Crystal record: CaZnIn (P-62m)

The starting structure is a calculated one from the Open Quantum Materials Database.

The geometry is from r2SCAN (our DFT code, 500 eV cutoff) under symmetry constraints. Single-point runs followed with the hybrid HSE06 (our DFT code). Values from PBEsol (our DFT code) and the machine-learned potential MACE-MPA-0 follow a separate relaxation.

Computing times, on virtual CPUs of a shared AMD EPYC server
Method | k-points | One run
r2SCAN (our DFT code) | 5×5×7 | 57 s on 1 CPU
r2SCAN (VASP) | 5×5×7 | not given
PBEsol (our DFT code) | 5×5×7 | 33 s on 1 CPU
r2SCAN+rVV10 (our DFT code) | 5×5×7 | 31 s on 1 CPU
HSE06 (our DFT code) | 5×5×7 | 70 s on 6 CPUs
MACE-MPA-0 | n/a | under 1 s on 1 CPU
One run is the wall time to compute the 9-atom cell from scratch, at fixed geometry with those k-points, plus any analysis of its bands, orbitals and charges, which differs between methods.

HSE06 tends to make a metal's bands too wide and its moments too large, so a GGA is often nearer to measurement. The density of states is a broadened average over interpolated bands, and can be 20% or more from the value at the Fermi level itself.

The crystal is hexagonal (P-62m). Its primitive cell in POSCAR format:
CaZnIn
1.0
7.3327 0 0
-3.6663 6.3503 0
0 0 4.6208
Ca Zn In
3 3 3
Direct
0 0.5657 0
0.5657 0 0
0.4343 0.4343 0
0 0.2335 0.5
0.2335 0 0.5
0.7665 0.7665 0.5
0 0 0
0.6667 0.3333 0.5
0.3333 0.6667 0.5

At 0 K, PBEsol finds no imaginary vibration at the zone centre.

Formation energy (eV/atom): r2SCAN gives −0.342, PBEsol gives −0.293, MACE-MPA-0 gives −0.296
Volume per atom (Å³): r2SCAN gives 23.91, PBEsol gives 23.19, MACE-MPA-0 gives 24.41
Bulk modulus (GPa): PBEsol gives 47, MACE-MPA-0 gives 36
Density of states at E_F (states/eV per atom): r2SCAN gives 0.53, HSE06 gives 0.45, PBEsol gives 0.57
Highest phonon at Γ (cm⁻¹): PBEsol gives 204, MACE-MPA-0 gives 183

It has no band gap in r2SCAN. It has none in HSE06 either.